Relaxed structures: Sc3Te4

In Sc3Te4, one Te atom in 16 (5-fold site) was replaced by Cl or Br. All runs used one cell of 28 atoms, in which the atoms and the lattice relaxed.

Cl substituting for Te (5-fold site) in Sc3Te4 (Cmmm), 1 in 16, relaxed in r2SCAN:
{"group": "Imm2", "cell": {"a": 8.339, "b": 16.448, "c": 11.529}, "sites": [["Cl", "2b", 0, 0.5, 0.2365], ["Sc", "2a", 0, 0, 0.9995], ["Sc", "2b", 0, 0.5, 0.0001], ["Sc", "4d", 0, 0.2497, 0.0014], ["Sc", "8e", 0.2415, 0.1275, 0.7518], ["Sc", "8e", 0.2484, 0.1254, 0.2501], ["Te", "2a", 0, 0, 0.2564], ["Te", "2a", 0, 0, 0.7431], ["Te", "2b", 0, 0.5, 0.7463], ["Te", "4d", 0, 0.2513, 0.744], ["Te", "4d", 0, 0.2521, 0.2572], ["Te", "8e", 0.2477, 0.3759, 0.4995], ["Te", "8e", 0.2487, 0.3756, 0.0019]]}

Cl substituting for Te (5-fold site) in Sc3Te4 (Cmmm), 1 in 16, relaxed in PBEsol:
{"group": "Imm2", "cell": {"a": 8.176, "b": 16.121, "c": 11.352}, "sites": [["Cl", "2b", 0, 0.5, 0.2394], ["Sc", "2a", 0, 0, 0.9994], ["Sc", "2b", 0, 0.5, 0.9982], ["Sc", "4d", 0, 0.2497, 0.0013], ["Sc", "8e", 0.2496, 0.3745, 0.7504], ["Sc", "8e", 0.2498, 0.1244, 0.7516], ["Te", "2a", 0, 0, 0.2586], ["Te", "2a", 0, 0, 0.7407], ["Te", "2b", 0, 0.5, 0.7418], ["Te", "4d", 0, 0.2482, 0.7423], ["Te", "4d", 0, 0.2511, 0.2601], ["Te", "8e", 0.242, 0.3758, 0.4999], ["Te", "8e", 0.2455, 0.1245, 0.5018]]}

Br substituting for Te (5-fold site) in Sc3Te4 (Cmmm), 1 in 16, relaxed in r2SCAN:
{"group": "Imm2", "cell": {"a": 8.368, "b": 16.489, "c": 11.534}, "sites": [["Br", "2b", 0, 0.5, 0.2456], ["Sc", "2a", 0, 0, 0.9994], ["Sc", "2b", 0, 0.5, 0.9957], ["Sc", "4d", 0, 0.2501, 0.0014], ["Sc", "8e", 0.2384, 0.129, 0.7519], ["Sc", "8e", 0.2475, 0.1252, 0.2501], ["Te", "2a", 0, 0, 0.2563], ["Te", "2a", 0, 0, 0.7431], ["Te", "2b", 0, 0.5, 0.7436], ["Te", "4d", 0, 0.252, 0.2571], ["Te", "4d", 0, 0.2528, 0.7435], ["Te", "8e", 0.248, 0.3758, 0.0017], ["Te", "8e", 0.2494, 0.3756, 0.4994]]}

Br substituting for Te (5-fold site) in Sc3Te4 (Cmmm), 1 in 16, relaxed in PBEsol:
{"group": "Imm2", "cell": {"a": 8.214, "b": 16.171, "c": 11.353}, "sites": [["Br", "2b", 0, 0.5, 0.2475], ["Sc", "2a", 0, 0, 0.9992], ["Sc", "2b", 0, 0.5, 0.9948], ["Sc", "4d", 0, 0.25, 0.0012], ["Sc", "8e", 0.2438, 0.1272, 0.7519], ["Sc", "8e", 0.2488, 0.125, 0.2504], ["Te", "2a", 0, 0, 0.2588], ["Te", "2a", 0, 0, 0.7405], ["Te", "2b", 0, 0.5, 0.7395], ["Te", "4d", 0, 0.2511, 0.7413], ["Te", "4d", 0, 0.2512, 0.2598], ["Te", "8e", 0.244, 0.3755, 0.4998], ["Te", "8e", 0.2466, 0.1244, 0.5016]]}
